Relaxed structures: GeSi5N8

One point defect at a time was put into GeSi5N8: N vacancy (site 1 of 8); N vacancy (site 2 of 8); N vacancy (site 3 of 8). The perfect cell has 28 atoms. Its lattice was held, and the atoms relaxed.

A neutral N vacancy (site 2 of 8) in GeSi5N8 (Pm), 28-atom cell, spin-polarized, relaxed in PBE (VASP):
27
Lattice="0 -5.9105 0 7.7152 0 0.0097 -3.8491 2.9553 6.7178" pbc="T T T"
N 5.333 -2.95 0.215
N 5.333 -0.006 0.215
Si 5.361 -4.433 1.173
Si 5.31 -1.478 1.175
Si 2.238 -1.478 1.582
Si 2.34 -4.433 1.761
N 1.454 -2.94 2.1
N 1.454 -0.015 2.1
N -0.915 -4.433 2.175
N -0.986 -1.478 2.203
N 3.869 -1.478 2.185
Si -0.171 -2.95 2.74
Si -0.171 -0.006 2.74
Si 3.925 1.478 3.819
Si 4.016 -1.478 3.926
N 4.811 -2.973 4.333
N 4.811 0.018 4.333
N 0.027 -2.948 4.47
N 0.027 -0.007 4.47
N 2.461 -1.478 4.725
N 2.445 1.478 4.779
Si 1.619 -2.954 5.185
Si 1.619 -0.001 5.185
Ge -1.471 -2.947 5.551
Ge -1.471 -0.008 5.551
N -1.552 1.478 6.582
N -1.458 -1.478 6.678

A neutral N vacancy (site 3 of 8) in GeSi5N8 (Pm), 28-atom cell, spin-polarized, relaxed in PBE (VASP):
27
Lattice="0 -5.9105 0 7.7152 0 0.0097 -3.8491 2.9553 6.7178" pbc="T T T"
N 5.284 -2.955 0.216
N 5.299 0 0.219
Si 5.28 -4.428 1.181
Si 5.28 -1.482 1.181
Si 2.256 -4.424 1.585
Si 2.256 -1.486 1.585
N 1.435 -2.955 2.072
N 1.439 0 2.053
N -1.006 -4.43 2.201
N -1.006 -1.48 2.201
N 3.889 -4.452 2.26
N 3.889 -1.459 2.26
Si -0.184 -2.955 2.738
Si -0.18 0 2.702
Si 4.104 -1.503 4.002
Si 4.104 1.503 4.002
N -0.025 0 4.427
N 0.091 -2.955 4.458
N 4.894 -2.955 4.454
N 2.498 -1.45 4.744
N 2.498 1.45 4.744
Si 1.672 -2.955 5.185
Si 1.569 0 5.173
Ge -1.713 0 5.356
Ge -1.375 -2.955 5.592
N -1.488 -1.431 6.579
N -1.488 1.431 6.579
